Orthorhombic GaAl5As5P from first principles

This crystal was derived from GaAl5As6 (Pmm2; itself made from AlAs by substitution) by replacing 16.7% of the As by P in an ordered pattern.

How was it computed?
The geometry is from PBE (VASP, 450 eV cutoff) under symmetry constraints. Values from the machine-learned potential PET-OMat-S follow a separate relaxation.

Computing times, on virtual CPUs of a shared server
Method | k-points | One run
PBE (VASP) | 6×2×4 | 2.4 min on 1 CPU
PET-OMat-S | n/a | under 1 s on 1 CPU
One run is the wall time to compute the 12-atom cell from scratch, at fixed geometry with those k-points, plus any analysis of its bands, orbitals and charges, which differs between methods.

The formation energy's elemental references include orthorhombic P. The hardness isn't simulated, but is estimated as 0.151 times the shear modulus, by Teter's empirical rule. In tests on known covalent crystals, that was typically within 20% of the measured hardness, and at times 50% off. It leaves out the hardening of real samples by alloying, dopants and other defects.

Where are the atoms?
data_GaAl5As5P
_symmetry_space_group_name_H-M 'Pmm2'
_symmetry_Int_Tables_number 25
_cell_length_a 4.031
_cell_length_b 12.094
_cell_length_c 5.687
_cell_angle_alpha 90
_cell_angle_beta 90
_cell_angle_gamma 90
loop_
_atom_site_label
_atom_site_fract_x
_atom_site_fract_y
_atom_site_fract_z
Al1 0 0 0.986
Al2 0.5 0.1607 0.5032
Al3 0 0.3317 0.0026
Ga1 0.5 0.5 0.5026
P1 0.5 0 0.7502
As1 0 0.1632 0.2496
As2 0.5 0.3303 0.7507
As3 0 0.5 0.249

What is known of its stability?
At 0 K, PBE finds no imaginary vibration at the zone centre.

What does the calculation predict?
Property | PBE | PET-OMat-S
Band gap (eV) | 1.32 | n/a
Formation energy (eV/atom) | −0.482 | −0.477
Volume per atom (Å³) | 23.10 | 23.10
Mean static permittivity | 12.1 | n/a
Bulk modulus (GPa) | 69 | 68
Vickers hardness estimate (GPa) | 6.2 | 6.1

In PBE the gap is nearly direct; the valence edge is mainly As p; the conduction edge is mainly Al p and As s.